Computed properties of LiPO2 (P21/m)

This crystal was modelled from CuBiO2 (P21/m) by replacing Cu by Li, then replacing Bi by P.

The geometry is from HSE06+D3 (VASP, 520 eV cutoff) under symmetry constraints. Values from r2SCAN+D3(BJ) (VASP) and the machine-learned potential MACE-MPA-0+D3(BJ) follow a separate relaxation.

Computing times, on virtual CPUs of a shared Intel Xeon server
Method | k-points | One run
HSE06+D3 (VASP) | 4×6×3 | not given
r2SCAN+D3(BJ) (VASP) | 5×7×4 | not given
MS2 (GPAW) | 5×7×4 | 2.6 min on 2 CPUs
TM (VASP) | 5×7×4 | not given
PBE0 (VASP) | 3×4×2 | not given
HSE06+BSE (VASP) | 5×7×4 | not given
MACE-MPA-0+D3(BJ) | n/a | under 1 s on 1 CPU
One run is the wall time to compute the 8-atom cell from scratch, at fixed geometry with those k-points, plus any analysis of its bands, orbitals and charges, which differs between methods. Semilocal runs correct the energies, forces and stresses of HSE06+D3 (VASP) for a coarse k-mesh, and a single run's time leaves them out. The time of a method with +BSE in its name includes its semilocal bands and screening, but not the run whose gap it borrows.

An atom moved by 1.3 Å as the cell relaxed, so its bonds may not be those that it was built with. The cell's proportions changed by 59% as it relaxed. The formation energy's elemental references include orthorhombic P. HSE06+D3 (VASP): In tests on layered crystals, this functional mostly had a layer's own lattice within 1%, but put the layers 2 to 3% too far apart. The HSE06+D3 k-mesh is coarse, which can put its gap about 0.05 eV off.

data_LiPO2
_symmetry_space_group_name_H-M 'P21/m'
_symmetry_Int_Tables_number 11
_cell_length_a 4.885
_cell_length_b 2.668
_cell_length_c 7.222
_cell_angle_alpha 90
_cell_angle_beta 98.8
_cell_angle_gamma 90
loop_
_atom_site_label
_atom_site_fract_x
_atom_site_fract_y
_atom_site_fract_z
O1 0.2283 0.25 0.3995
O2 0.3778 0.75 0.1398
Li1 0.6502 0.25 0.133
P1 0.1467 0.75 0.2617

Band gap (eV): HSE06+D3 gives 4.74, r2SCAN+D3(BJ) gives 3.86
Formation energy (eV/atom): r2SCAN+D3(BJ) gives −1.956, MACE-MPA-0+D3(BJ) gives −1.914
Volume per atom (Å³): HSE06+D3 gives 11.63, r2SCAN+D3(BJ) gives 11.26, MACE-MPA-0+D3(BJ) gives 11.87
Harmonic-mean hole mass (m_e): r2SCAN+D3(BJ) gives 1.57

In HSE06+D3 the conduction edge is mainly O p and P p. Local-orbital LDA in the program SIESTA has no result, as it relaxes the crystal to another structure. Excitons were added by the Bethe-Salpeter equation (HSE06+BSE, in VASP), on r2SCAN bands moved rigidly to the gap of HSE06+D3. In tests, such excitons' binding energies lay 10 to 90% above those of published calculations. The ions are held still. In a polar crystal their screening weakens the real binding, at times severalfold if it is well under 1 eV. The equation's k-mesh and limited bands can put its refractive index 5% off, or 10% near the absorption edge. HSE06's gap is often 1 to 3 eV too narrow in a wide-gap crystal, and about 1 eV in a thin film, which puts the excitons too low by as much, and an index up to 15% too high. In HSE06+BSE, the lowest direct exciton's binding energy is 1.58 eV, the lowest bright exciton's energy is 3.22 eV and the mean refractive index at 589 nm is 2.04. The binding energy counts from the smallest direct gap, and that exciton is bright.

At 0 K, rev-vdW-DF2 in the program VASP finds almost no stiffness against one strain.